Relaxed structures: Mg3HfTi2N6

In Mg3HfTi2N6, one N atom in 18 (site 2 of 2) was replaced by C, Si or S. All runs used one cell of 36 atoms, in which the atoms and the lattice relaxed.

C substituting for N (site 2 of 2) in Mg3HfTi2N6 (C2/m), 1 in 18, relaxed in r2SCAN:
36
Lattice="0.8966 -4.6172 5.0456 0.8957 4.6151 5.0438 -7.1011 -0.0003 5.0391" pbc="T T T"
N -1.729 0.007 1.341
Ti -0.866 -1.542 2.523
Hf -3.548 0.001 2.522
N -0.052 -0.009 3.693
Mg -1.773 -3.055 5.044
Mg 0.881 -1.57 5.044
Mg -1.762 -0.008 5.044
Mg 0.895 1.56 5.04
Mg -1.766 3.051 5.043
Mg -4.4 1.531 5.063
N -3.568 -3.046 6.389
N -6.251 -1.578 6.391
N -0.878 -1.592 6.386
N -3.491 -0.006 6.384
N -6.224 1.578 6.388
N -0.898 1.576 6.393
N -3.553 3.028 6.408
Ti -5.298 -3.051 7.583
Ti -0.026 -3.067 7.562
Ti -2.697 -1.517 7.57
Hf -5.338 0.028 7.56
Hf 0.004 0.003 7.561
Ti -2.654 1.559 7.585
N -1.709 -3.06 8.736
C -4.395 -1.6 8.718
N 0.927 -1.578 8.727
N -1.804 0.009 8.742
N -4.402 1.581 8.734
N 0.902 1.581 8.729
N -1.749 3.028 8.73
Mg -3.529 0.011 10.092
Mg 1.788 0.002 10.085
Mg -3.55 3.049 10.09
N -5.265 -0.029 11.428
Ti -4.441 -1.512 12.595
N -3.581 -0.022 13.788

C substituting for N (site 2 of 2) in Mg3HfTi2N6 (C2/m), 1 in 18, relaxed in PBEsol:
36
Lattice="0.8924 -4.6004 5.0307 0.8919 4.5981 5.0287 -7.0755 -0.0008 5.0252" pbc="T T T"
N -1.723 0.003 1.339
Ti -0.871 -1.537 2.517
Hf -3.533 0 2.515
N -0.055 -0.005 3.679
Mg -1.765 -3.047 5.03
Mg 0.877 -1.559 5.028
Mg -1.757 -0.007 5.03
Mg -4.389 1.522 5.046
Mg 0.891 1.551 5.025
Mg -1.763 3.044 5.028
N -3.554 -3.032 6.373
N -6.227 -1.575 6.375
N -0.88 -1.585 6.371
N -3.477 0 6.37
N -6.208 1.573 6.374
N -0.9 1.572 6.378
N -3.549 3.019 6.391
Ti -0.014 -3.055 7.54
Hf -5.317 0.023 7.539
Hf 0.007 0.001 7.539
Ti -5.286 -3.043 7.559
Ti -2.681 -1.523 7.552
Ti -2.643 1.54 7.559
N -1.71 -3.044 8.708
C -4.381 -1.594 8.692
N 0.919 -1.576 8.699
N -1.801 0.013 8.713
N -4.387 1.579 8.704
N 0.899 1.576 8.701
N -1.737 3.019 8.702
Mg -3.519 0.012 10.062
Mg 1.78 -0.001 10.055
Mg -3.534 3.042 10.061
N -5.246 -0.024 11.398
Ti -4.413 -1.511 12.559
N -3.57 -0.024 13.745

Si substituting for N (site 2 of 2) in Mg3HfTi2N6 (C2/m), 1 in 18, spin-polarized, relaxed in r2SCAN:
36
Lattice="0.8913 -4.7183 5.1321 0.9051 4.6969 5.1102 -7.2013 -0.0226 5.1304" pbc="T T T"
N -1.771 -0.08 1.354
Ti -0.965 -1.442 2.495
N -0.079 -0.02 3.734
N -2.628 1.519 3.761
Mg -1.733 -3.153 5.093
Mg -1.764 -0.008 5.081
Mg 0.846 1.594 5.118
Mg 0.769 -1.639 5.219
Mg -4.361 1.294 5.272
N -3.521 -3.095 6.419
N -6.355 -1.657 6.541
N -0.868 -1.645 6.485
N -3.555 -0.118 6.464
N -6.329 1.544 6.525
N -0.978 1.564 6.5
N -3.65 3.102 6.503
Ti -2.695 -1.591 7.379
Ti -5.257 3.142 7.639
Hf -2.725 -4.668 7.694
Hf -0.023 -0.029 7.707
Hf -5.478 0.09 7.687
Ti -0.021 -3.058 7.797
Ti -2.549 1.575 7.759
N -1.74 3.083 8.807
N 0.814 -1.656 8.888
N -1.809 0.118 8.865
N 0.938 1.524 8.881
N -4.506 1.636 8.856
N -4.511 4.557 8.868
Si -4.344 -1.682 9.08
Mg -1.005 -1.623 10.234
Mg -3.639 3.076 10.218
Mg -6.295 4.651 10.229
Mg -3.555 0.253 10.289
N -5.392 -0.001 11.66
Ti -4.739 1.501 12.779

Si substituting for N (site 2 of 2) in Mg3HfTi2N6 (C2/m), 1 in 18, spin-polarized, relaxed in PBEsol (doubtful):
36
Lattice="0.9082 -4.6778 5.1123 0.9145 4.6605 5.0953 -7.1551 -0.0141 5.0864" pbc="T T T"
N -1.75 -0.05 1.352
N -0.067 -0.016 3.719
N -2.588 1.511 3.747
Mg -1.731 -3.127 5.075
Mg -1.743 -0.012 5.069
Mg 0.864 1.58 5.076
Mg 0.73 -1.604 5.183
Mg -4.274 1.326 5.257
N -3.515 -3.063 6.417
N -6.253 1.546 6.433
N -0.873 -1.627 6.462
N -3.493 -0.094 6.46
N -0.939 1.575 6.474
N -3.593 3.079 6.492
Ti -2.642 -1.555 7.418
Hf -5.443 0.094 7.622
Ti -5.238 3.136 7.612
Ti -0.045 3.185 7.576
Hf -2.691 -4.633 7.662
Ti -0.013 -3.059 7.748
Hf 0.011 -0.018 7.674
Ti -2.558 1.566 7.719
N 0.873 -1.631 8.824
N -1.786 0.085 8.825
N 0.945 1.546 8.819
N -4.451 1.609 8.801
N -1.715 3.056 8.785
N -4.471 4.531 8.825
Si -4.356 -1.691 9.042
Mg -0.934 -1.591 10.196
Mg -3.483 0.216 10.246
Mg -3.573 3.061 10.178
N -5.329 -0.005 11.567
N -5.391 3.029 11.559
Ti -4.655 1.517 12.643
Mg -5.318 -0.033 15.268

S substituting for N (site 2 of 2) in Mg3HfTi2N6 (C2/m), 1 in 18, relaxed in r2SCAN:
36
Lattice="0.9029 -4.6598 5.1097 0.9111 4.6481 5.0974 -7.1563 -0.013 5.0925" pbc="T T T"
N -1.747 -0.033 1.352
Ti -0.88 1.533 2.646
N -0.047 0.017 3.735
Mg -1.765 0.004 5.071
Mg 0.879 1.579 5.084
Mg 0.757 -1.601 5.193
Mg -4.32 1.418 5.213
N -0.92 -1.58 6.44
N -3.519 -0.062 6.444
N -3.552 -3.053 6.451
N -6.286 -1.617 6.46
N -6.304 1.561 6.463
N -0.923 1.586 6.471
N -3.585 3.053 6.496
Ti -2.58 -1.547 7.448
Hf -5.432 0.074 7.567
Ti -0.034 3.12 7.581
Hf -2.678 -4.637 7.66
Hf 0.001 -0.018 7.686
Ti -2.603 1.57 7.685
Ti -5.268 3.082 7.688
N -1.72 -3.103 8.838
N 0.904 -1.61 8.837
N -1.8 0.025 8.833
N 0.948 1.549 8.825
N -4.453 1.596 8.817
N -1.73 3.046 8.811
S -4.413 -1.623 9.021
Mg -0.907 -1.581 10.199
Mg 1.806 -0.017 10.186
Mg -0.844 1.537 10.174
Mg -3.563 3.062 10.191
Mg -3.478 0.15 10.258
N -5.336 0.025 11.557
Ti -4.618 1.441 12.644
N -3.599 -0.076 13.926

S substituting for N (site 2 of 2) in Mg3HfTi2N6 (C2/m), 1 in 18, relaxed in PBEsol:
36
Lattice="0.8985 -4.6392 5.0934 0.9059 4.6268 5.0806 -7.1268 -0.0127 5.0774" pbc="T T T"
N -1.738 -0.023 1.351
Ti -0.879 1.52 2.619
N -0.048 0.014 3.721
Mg -1.76 0.005 5.057
Mg 0.874 1.569 5.064
Mg 0.75 -1.584 5.174
Mg -4.308 1.404 5.197
N -3.55 -3.039 6.442
N -6.259 -1.611 6.441
N -0.917 -1.575 6.426
N -3.501 -0.059 6.434
N -6.281 1.56 6.443
N -0.919 1.581 6.45
N -3.572 3.036 6.476
Ti -2.562 -1.537 7.447
Hf -5.406 0.07 7.546
Hf -2.667 -4.619 7.637
Ti -0.027 3.093 7.57
Hf 0.005 -0.016 7.658
Ti -2.607 1.562 7.654
Ti -5.263 3.071 7.663
N -1.716 -3.082 8.805
N 0.909 -1.599 8.803
N -1.798 0.015 8.802
N -4.432 1.587 8.786
N 0.938 1.554 8.79
N -1.725 3.03 8.785
S -4.398 -1.623 8.99
Mg -0.847 1.528 10.144
Mg -0.9 -1.571 10.166
Mg 1.796 -0.015 10.152
Mg -3.465 0.144 10.228
Mg -3.547 3.05 10.158
N -5.313 0.013 11.519
Ti -4.582 1.437 12.593
N -3.588 -0.069 13.881
